Relaxed structures: ScInF6

Films of ScInF6 with (10-10) faces were cut to different thicknesses. Each has the bulk's composition, and bare surfaces. The in-plane lattice was held at the bulk's, and all atoms relaxed.

ScInF6 (R-3), relaxed in PBEsol:
{"group": "R-3", "cell": {"a": 5.632, "c": 14.145}, "sites": [["F", "18f", 0.0057, 0.569, 0.7486], ["In", "3b", 0, 0, 0.5], ["Sc", "3a", 0, 0, 0]]}

The (10-10) surface of ScInF6 (R-3), 4.9 Å film, relaxed in PBEsol (doubtful: the cells may differ in a second way, such as a distortion that only some of them made, so their differences needn't come from the stated change):
24
Lattice="14.1443 0 0 0 5.6317 0 0 0 17.2574" pbc="T T F"
F 1.69 3.587 5.881
F 9.664 1.958 6.275
F 4.445 4.372 7.077
F 10.695 4.584 7.212
In 2.653 3.301 7.52
F 12.145 1.927 7.739
F 3.693 1.526 7.755
Sc 10.121 2.748 7.835
F 6.459 0.967 8.18
F 13.494 4.546 8.208
Sc 4.715 0 8.629
In 11.787 0 8.629
F 1.096 2.443 8.634
F 8.333 3.188 8.623
F 10.08 1.085 9.049
F 2.97 4.664 9.078
Sc 13.453 2.884 9.423
F 11.429 3.705 9.518
F 5.736 4.106 9.502
In 6.777 2.331 9.737
F 12.878 1.048 10.046
F 4.985 1.26 10.181
F 13.91 3.673 10.983
F 7.74 2.045 11.377

The (10-10) surface of ScInF6 (R-3), 4.9 Å film, relaxed in r2SCAN (doubtful: the cells may differ in a second way, such as a distortion that only some of them made, so their differences needn't come from the stated change):
24
Lattice="14.2392 0 0 0 5.4609 0 0 0 17.2574" pbc="T T F"
F 1.622 3.662 5.925
F 9.67 1.818 6.283
F 4.463 4.189 7.088
F 10.796 4.459 7.173
In 2.618 3.212 7.505
F 3.676 1.459 7.713
F 12.218 1.884 7.731
Sc 10.16 2.66 7.81
F 6.496 0.955 8.157
F 13.601 4.43 8.203
Sc 4.746 0 8.629
In 11.866 0 8.629
F 1.09 2.306 8.611
F 8.403 3.155 8.646
F 10.131 1.03 9.054
F 2.996 4.506 9.101
Sc 13.572 2.801 9.447
F 11.514 3.577 9.527
F 5.817 4.002 9.544
In 6.875 2.249 9.753
F 12.936 1.002 10.084
F 5.03 1.272 10.169
F 14.062 3.643 10.974
F 7.871 1.799 11.332

The (10-10) surface of ScInF6 (R-3), 8.1 Å film, relaxed in PBEsol (doubtful: the cells may differ in a second way, such as a distortion that only some of them made, so their differences needn't come from the stated change):
40
Lattice="14.1443 0 0 0 5.6317 0 0 0 20.5085" pbc="T T F"
F 2.136 2.387 5.373
F 9.116 3.112 5.533
Sc 9.582 2.63 7.211
In 2.457 2.925 7.176
F 10.623 1.006 7.318
F 13.363 5.278 7.256
F 5.964 0.452 7.399
F 3.453 4.631 7.562
F 10.738 3.929 8.044
F 3.557 1.674 8.32
F 8.063 2.464 8.426
F 0.953 3.178 8.489
In 11.994 5.581 8.615
Sc 4.786 0.063 8.761
F 12.749 1.81 9.256
F 5.645 3.935 9.277
F 10.6 0.274 10.101
F 5.873 1.153 10.086
F 13.04 4.463 10.068
Sc 0 2.816 10.254
In 7.072 2.816 10.254
F 1.104 1.169 10.441
F 8.271 4.479 10.422
F 3.545 5.358 10.407
F 8.499 1.696 11.231
F 1.395 3.821 11.253
Sc 9.358 5.568 11.748
In 2.15 0.051 11.894
F 13.191 2.454 12.019
F 6.081 3.168 12.083
F 10.587 3.958 12.189
F 3.406 1.703 12.465
F 10.691 1.001 12.946
F 8.18 5.18 13.11
F 3.521 4.626 13.191
F 0.782 0.354 13.253
In 11.687 2.707 13.333
Sc 4.562 3.002 13.298
F 5.028 2.52 14.976
F 12.008 3.244 15.136

The (10-10) surface of ScInF6 (R-3), 8.1 Å film, relaxed in r2SCAN (doubtful: the cells may differ in a second way, such as a distortion that only some of them made, so their differences needn't come from the stated change):
40
Lattice="14.2392 0 0 0 5.4609 0 0 0 20.5085" pbc="T T F"
F 2.074 2.058 5.612
F 9.165 3.226 5.722
F 10.762 0.911 7.262
Sc 9.657 2.508 7.313
In 2.48 2.855 7.296
F 13.319 4.73 7.296
F 5.882 0.768 7.487
F 3.551 4.541 7.491
F 10.714 3.752 8.35
F 8.174 2.154 8.537
F 3.486 1.667 8.588
F 1.118 3.366 8.685
In 12.071 5.384 8.65
Sc 4.8 0.087 8.826
F 12.995 1.774 9.011
F 5.765 3.789 9.121
F 10.701 0.504 10.1
F 5.891 1.068 10.242
F 13.099 4.378 10.189
F 1.14 1.083 10.32
Sc 0 2.73 10.254
In 7.12 2.73 10.254
F 8.348 4.393 10.266
F 3.538 4.957 10.409
F 8.474 1.672 11.387
F 1.244 3.687 11.498
Sc 9.439 5.374 11.682
F 13.121 2.095 11.823
In 2.168 0.077 11.858
F 10.753 3.794 11.921
F 6.065 3.307 11.971
F 3.525 1.709 12.158
F 10.688 0.92 13.017
F 8.357 4.693 13.022
F 0.92 0.731 13.212
In 11.759 2.606 13.212
Sc 4.582 2.953 13.195
F 3.477 4.55 13.247
F 5.074 2.234 14.787
F 12.165 3.403 14.896
